Relaxed structures: TiS

The outermost plane of S on both faces of a (11-20) film of TiS was replaced by O, Se or Te. The film has 14 atoms in its cell. They relaxed, at the in-plane lattice that an earlier step gave it.

A (11-20) film of TiS, about 11 Å thick, relaxed in PBEsol (VASP):
14
Lattice="3.1845 0 0 0 5.5778 0 0 0 22.6635" pbc="T T F"
S 1.592 2.733 6.335
Ti 0 4.441 6.801
S 1.592 0.063 8.107
Ti 0 1.937 8.083
S 1.592 2.827 9.724
Ti 0 4.69 9.715
S 1.592 0.041 11.332
Ti 0 1.903 11.332
S 1.592 2.827 12.94
Ti 0 4.69 12.949
S 1.592 0.063 14.557
Ti 0 1.937 14.58
Ti 0 4.441 15.863
S 1.592 2.733 16.329

A (11-20) film of TiS, about 11 Å thick, with O for the outermost S, relaxed in PBEsol (VASP):
14
Lattice="3.1845 0 0 0 5.5778 0 0 0 22.9673" pbc="T T F"
O 1.592 2.966 6.971
Ti 0 4.126 7.027
S 1.592 0.054 8.169
Ti 0 1.997 8.231
S 1.592 2.834 9.894
Ti 0 4.701 9.866
S 1.592 0.056 11.484
Ti 0 1.915 11.484
S 1.592 2.834 13.074
Ti 0 4.701 13.102
Ti 0 1.997 14.737
S 1.592 0.054 14.798
Ti 0 4.126 15.94
O 1.592 2.966 15.996

A (11-20) film of TiS, about 11 Å thick, with Se for the outermost S, spin-polarized, relaxed in PBEsol (VASP):
14
Lattice="3.1845 0 0 0 5.5778 0 0 0 22.9673" pbc="T T F"
Se 1.592 2.674 6.329
Ti 0 4.577 6.823
Ti 0 1.918 8.245
S 1.592 0.037 8.269
S 1.592 2.817 9.866
Ti 0 4.679 9.87
S 1.592 0.032 11.484
Ti 0 1.893 11.484
S 1.592 2.817 13.102
Ti 0 4.679 13.097
S 1.592 0.037 14.698
Ti 0 1.918 14.722
Ti 0 4.577 16.144
Se 1.592 2.674 16.638

A (11-20) film of TiS, about 11 Å thick, with Te for the outermost S, spin-polarized, relaxed in PBEsol (VASP):
14
Lattice="3.1845 0 0 0 5.5778 0 0 0 22.9673" pbc="T T F"
Te 1.592 2.532 6.039
Ti 0 4.679 6.776
S 1.592 0.047 8.26
Ti 0 1.905 8.273
S 1.592 2.832 9.863
Ti 0 4.694 9.862
S 1.592 0.043 11.484
Ti 0 1.907 11.484
S 1.592 2.832 13.104
Ti 0 4.694 13.105
S 1.592 0.047 14.707
Ti 0 1.905 14.694
Ti 0 4.679 16.191
Te 1.592 2.532 16.929
